Computed properties of Cd2ZnS2Te (I-4m2)

Cd2ZnS2Te was derived from Cd2HgS2Te (I-4m2; itself made from CdS by substitution) by replacing Hg by Zn.

The geometry is from HSE06 (our DFT code, 420 eV cutoff) under symmetry constraints. Values from r2SCAN (our DFT code) and the machine-learned potential SevenNet-l3i5 follow a separate relaxation.

Computing times, on virtual CPUs of a shared AMD EPYC server
Method | k-points | One run
HSE06 (our DFT code) | 6×6×6 | 67 s on 4 CPUs
r2SCAN (our DFT code) | 6×6×6 | 53 s on 1 CPU
r2SCAN+rVV10 (our DFT code) | 6×6×6 | 37 s on 1 CPU
DD-PBE0 (VASP) | 4×4×4 | not given
SevenNet-l3i5 | n/a | 1.4 s on 1 CPU
One run is the wall time to compute the 6-atom cell from scratch, at fixed geometry with those k-points, plus any analysis of its bands, orbitals and charges, which differs between methods. One run of DD-PBE0 (VASP) leaves out the run for its permittivity.

Spin-orbit coupling is left out of the properties listed below, though the crystal holds Te. The formation energy's elemental references include the S8 molecule.

data_Cd2ZnS2Te
_symmetry_space_group_name_H-M 'I-4m2'
_symmetry_Int_Tables_number 119
_cell_length_a 4.209
_cell_length_b 4.209
_cell_length_c 17.866
_cell_angle_alpha 90
_cell_angle_beta 90
_cell_angle_gamma 90
loop_
_atom_site_label
_atom_site_fract_x
_atom_site_fract_y
_atom_site_fract_z
S1 0.5 0 0.0662
Cd1 0 0 0.352
Te1 0 0.5 0.25
Zn1 0 0 0

Zn has 4 S at 2.41 Å; Cd has 2 S at 2.56 and 2 Te at 2.78 Å.

Property | HSE06 | r2SCAN | SevenNet-l3i5
Band gap (eV) | 1.45 | 1.04 | n/a
Formation energy (eV/atom) | −0.716 | −0.724 | −0.580
Volume per atom (Å³) | 26.37 | 26.15 | 27.00
Bulk modulus (GPa) | n/a | n/a | 51
Harmonic-mean electron mass (m_e) | n/a | 0.131 | n/a
Harmonic-mean hole mass (m_e) | n/a | 0.55 | n/a

All-electron PBEsol in the program FLEUR disagrees on the band gap, giving 0.47 eV. AK13 in the program VASP disagrees on the band gap, giving 1.99 eV.

At 0 K, HSE06 finds no imaginary vibration at the zone centre.